Relaxed structures: MgZnSe2

Films of MgZnSe2 with (11-20) faces were cut to different thicknesses. Each has the bulk's composition, and bare surfaces. Indices refer to the conventional cell of the ordered crystal (R3m). On the cubic axes of the simpler crystal in which Mg and Zn aren't told apart, (11-20) is of the type {110}. The in-plane lattice was held at the bulk's, and all atoms relaxed.

The (11-20) surface of MgZnSe2 (R3m), 10.2 Å film, relaxed in PBEsol:
20
Lattice="7.1118 0 0 -2.3427 6.6704 0 0 0 21.1637" pbc="T T F"
Se 3.517 2.428 6.245
Se -1.082 5.884 6.442
Mg 3.781 4.839 6.845
Zn 1.488 1.508 7.051
Mg 4.657 1.727 8.416
Zn -0.095 5.08 8.505
Se 2.23 5.86 8.52
Se -0.017 2.595 8.582
Zn 1.138 1.723 10.582
Se 3.469 2.505 10.582
Mg 3.484 5.064 10.582
Se -1.178 5.909 10.582
Se -0.017 2.595 12.581
Se 2.23 5.86 12.643
Mg 4.657 1.727 12.747
Zn -0.095 5.08 12.658
Zn 1.488 1.508 14.113
Mg 3.781 4.839 14.318
Se -1.082 5.884 14.721
Se 3.517 2.428 14.919

The (11-20) surface of MgZnSe2 (R3m), 12.2 Å film, relaxed in PBEsol:
24
Lattice="7.1118 0 0 -2.3427 6.6704 0 0 0 23.2046" pbc="T T F"
Se 3.505 2.429 6.2
Se -1.075 5.879 6.465
Mg 3.795 4.816 6.889
Zn 1.498 1.509 7.063
Mg 4.68 1.7 8.337
Zn -0.069 5.068 8.511
Se -0.012 2.585 8.599
Se 2.256 5.846 8.576
Se 3.456 2.512 10.464
Zn 1.143 1.717 10.62
Se -1.16 5.908 10.586
Mg 3.507 5.055 10.663
Mg 4.679 1.72 12.542
Se 0.011 2.573 12.618
Zn -0.028 5.053 12.585
Se 2.285 5.848 12.74
Se 3.427 2.511 14.628
Se -1.183 5.92 14.606
Zn 1.102 1.733 14.693
Mg 3.508 5.035 14.868
Zn 0.327 4.844 16.141
Mg 4.966 1.481 16.316
Se 0.096 2.544 16.74
Se 2.334 5.764 17.005
